Relaxed structures: RuAl

In RuAl, a fraction x of the Ru atoms was replaced by Pt. Every composition used one cell of 16 atoms with 8 of these sites, and the atoms and the lattice relaxed.

Ru5Pt3Al8 (Pm-3m), relaxed in PBEsol (VASP):
{"group": "Pm-3m", "cell": {"a": 5.981}, "sites": [["Al", "8g", 0.256, 0.256, 0.256], ["Pt", "3d", 0, 0, 0.5], ["Ru", "1a", 0, 0, 0], ["Ru", "1b", 0.5, 0.5, 0.5], ["Ru", "3c", 0, 0.5, 0.5]]}

Ru5Pt3Al8 (Pm-3m), relaxed in LAK (VASP):
{"group": "Pm-3m", "cell": {"a": 6.036}, "sites": [["Al", "8g", 0.2559, 0.2559, 0.2559], ["Pt", "3d", 0, 0, 0.5], ["Ru", "1a", 0, 0, 0], ["Ru", "1b", 0.5, 0.5, 0.5], ["Ru", "3c", 0, 0.5, 0.5]]}

Ru3Pt5Al8 (Pm-3m), relaxed in PBEsol (VASP):
{"group": "Pm-3m", "cell": {"a": 6.032}, "sites": [["Al", "8g", 0.2514, 0.2514, 0.2514], ["Pt", "1a", 0, 0, 0], ["Pt", "1b", 0.5, 0.5, 0.5], ["Pt", "3d", 0, 0, 0.5], ["Ru", "3c", 0, 0.5, 0.5]]}

Ru3Pt5Al8 (Pm-3m), relaxed in LDA (Quantum ESPRESSO):
{"group": "Pm-3m", "cell": {"a": 5.988}, "sites": [["Al", "8g", 0.2514, 0.2514, 0.2514], ["Pt", "1a", 0, 0, 0], ["Pt", "1b", 0.5, 0.5, 0.5], ["Pt", "3d", 0, 0, 0.5], ["Ru", "3c", 0, 0.5, 0.5]]}

Ru3Pt5Al8 (Pm-3m), relaxed in LAK (VASP):
{"group": "Pm-3m", "cell": {"a": 6.079}, "sites": [["Al", "8g", 0.2506, 0.2506, 0.2506], ["Pt", "1a", 0, 0, 0], ["Pt", "1b", 0.5, 0.5, 0.5], ["Pt", "3d", 0, 0, 0.5], ["Ru", "3c", 0, 0.5, 0.5]]}

RuPt7Al8 (Pm-3m), relaxed in PBEsol (VASP):
{"group": "Pm-3m", "cell": {"a": 6.092}, "sites": [["Al", "8g", 0.2515, 0.2515, 0.2515], ["Pt", "1a", 0, 0, 0], ["Pt", "3c", 0, 0.5, 0.5], ["Pt", "3d", 0, 0, 0.5], ["Ru", "1b", 0.5, 0.5, 0.5]]}

RuPt7Al8 (Pm-3m), relaxed in LAK (VASP):
{"group": "Pm-3m", "cell": {"a": 6.136}, "sites": [["Al", "8g", 0.2509, 0.2509, 0.2509], ["Pt", "1a", 0, 0, 0], ["Pt", "3c", 0, 0.5, 0.5], ["Pt", "3d", 0, 0, 0.5], ["Ru", "1b", 0.5, 0.5, 0.5]]}

PtAl (Pm-3m), relaxed in LDA (Quantum ESPRESSO):
{"group": "Pm-3m", "cell": {"a": 3.038}, "sites": [["Al", "1b", 0.5, 0.5, 0.5], ["Pt", "1a", 0, 0, 0]]}

PtAl (Pm-3m), relaxed in LAK (VASP):
{"group": "Pm-3m", "cell": {"a": 3.082}, "sites": [["Al", "1b", 0.5, 0.5, 0.5], ["Pt", "1a", 0, 0, 0]]}
